Orthorhombic CaAuAl2 from first principles

The starting structure is a calculated one from the Alexandria database (agm002133291).

The DFT code relaxed the cell in r2SCAN, with the DFT code's soft PAW datasets, plane waves to 500 eV, Gaussian smearing of 0.1 eV. A copy was also relaxed with PBEsol and the machine-learned potential PET-OMAD-S.

Computing times, on virtual CPUs of a shared AMD EPYC server
Method | k-points | One run
r2SCAN | 10×10×6 | 2.2 min on 1 CPU
PBEsol | 10×10×6 | 68 s on 1 CPU
r2SCAN+SOC | 10×10×6 | 2 min on 2 CPUs
HSEsol | 8×8×5 | 53 s on 6 CPUs
HSE06 | 8×8×5 | 82 s on 6 CPUs
PET-OMAD-S | n/a | under 1 s on 1 CPU
One run is the wall time to compute the 8-atom cell from scratch, at fixed geometry with those k-points, plus any analysis of its bands, orbitals and charges, which differs between methods.

The resistivity is only the part that phonons cause in a perfect, ordered crystal, by the Boltzmann equation with harmonic phonons and no thermal expansion. In tests, half of 74 compounds measured 1.1 to 2 times r2SCAN's value, or 1.2 to 2.1 times PBEsol's, in part from their defects. A quarter measured more, carbides often several times as much, and a few about a third less than was computed. Spin-orbit coupling is left out, and can matter with Au: in tests with Ta, W, Re, Ir and Pt, leaving it out put the resistivity 4 to 36% low. The mean over directions is the inverse of the mean conductivity, and is near a polycrystal's value.

Method | Formation energy (eV/atom) | Volume per atom (Å³) | Resistivity from phonons at 300 K (mean over directions), in μΩ cm | Bulk modulus (GPa)
r2SCAN | −0.625 | 20.08 | 17.3 | n/a
PBEsol | −0.603 | 19.65 | 16.4 | 76
PET-OMAD-S | −0.586 | 19.57 | n/a | 70

It has no band gap in r2SCAN. It has none in HSEsol or HSE06 either.

At 0 K, r2SCAN finds no imaginary vibration in a supercell of 144 atoms.

The crystal is orthorhombic (Cmcm). Its primitive cell in POSCAR format:
CaAuAl2
1.0
2.1675 -5.2374 0
2.1675 5.2374 0
0 0 7.0756
Al Ca Au
4 2 2
Direct
0.6433 0.3567 0.0556
0.3567 0.6433 0.9444
0.3567 0.6433 0.5556
0.6433 0.3567 0.4444
0.9303 0.0697 0.25
0.0697 0.9303 0.75
0.2134 0.7866 0.25
0.7866 0.2134 0.75